Monoclinic BiSbSe2Te from first principles

BiSbSe2Te was derived from Sb2Se2Te (R3m) by replacing 50% of the Sb by Bi in an ordered pattern.

Method
Structure relaxed by r2SCAN+D3(BJ) in our DFT code. Relaxed separately: the hybrid HSE06+D3(BJ) (our DFT code) and rVV10 (our DFT code).

Computing times, on virtual CPUs of a shared AMD EPYC server
Method | k-points | One run
r2SCAN+D3(BJ) (our DFT code) | 6×4×6 | 3.3 min on 1 CPU
r2SCAN+D3(BJ) (VASP) | 6×4×6 | not given
rVV10 (our DFT code) | 6×4×6 | 1.8 min on 1 CPU
r2SCAN+D4+SOC (our DFT code) | 6×4×6 | 2.4 min on 4 CPUs
HISS (our DFT code) | 4×2×4 | 85 s on 2 CPUs
HSE06+D3(BJ) (our DFT code) | 4×2×4 | 1.8 min on 2 CPUs
One run is the wall time to compute the 10-atom cell from scratch, at fixed geometry with those k-points, plus any analysis of its bands, orbitals and charges, which differs between methods. Semilocal runs correct the energies, forces and stresses of HSE06+D3(BJ) (our DFT code) for a coarse k-mesh, and a single run's time leaves them out.

Spin-orbit coupling is left out of the properties listed below, though the crystal holds Bi, Sb and Te. HSE06+D3(BJ) (our DFT code): In tests on layered crystals, this functional made a layer's own lattice about 1% too small, and put the layers about 3% too close. The HSE06+D3(BJ) k-mesh is coarse, which can put its gap about 0.05 eV off.

Structure
data_BiSbSe2Te
_symmetry_space_group_name_H-M 'Cm'
_symmetry_Int_Tables_number 8
_cell_length_a 20.012
_cell_length_b 4.165
_cell_length_c 7.23
_cell_angle_alpha 90
_cell_angle_beta 96.87
_cell_angle_gamma 90
loop_
_atom_site_label
_atom_site_fract_x
_atom_site_fract_y
_atom_site_fract_z
Se1 0.0918 0 0.695
Se2 0.5924 0 0.2008
Se3 0.26 0 0.0745
Se4 0.761 0 0.5995
Bi1 0.9975 0 0.9984
Sb1 0.497 0 0.5008
Sb2 0.6847 0 0.8913
Bi2 0.1846 0 0.3954
Te1 0.9084 0 0.3104
Te2 0.4077 0 0.7956

Properties
Property | Method and value
Band gap (eV) | r2SCAN+D3(BJ) gives 0.49, HSE06+D3(BJ) gives 0.39, rVV10 gives 0.23
Formation energy (eV/atom) | r2SCAN+D3(BJ) gives −0.310, HSE06+D3(BJ) gives −0.300, rVV10 gives −0.278
Volume per atom (Å³) | r2SCAN+D3(BJ) gives 29.92, HSE06+D3(BJ) gives 27.95, rVV10 gives 31.02
Harmonic-mean electron mass (m_e) | r2SCAN+D3(BJ) gives 0.245, HSE06+D3(BJ) gives 0.420

In r2SCAN+D3(BJ) the gap is direct in this ordered cell.

Experiment
A sample of this composition has been made, with a cell that fits R-3m (Ren et al., 2011).

Stability
At 0 K, r2SCAN+D3(BJ) finds no imaginary vibration at the zone centre.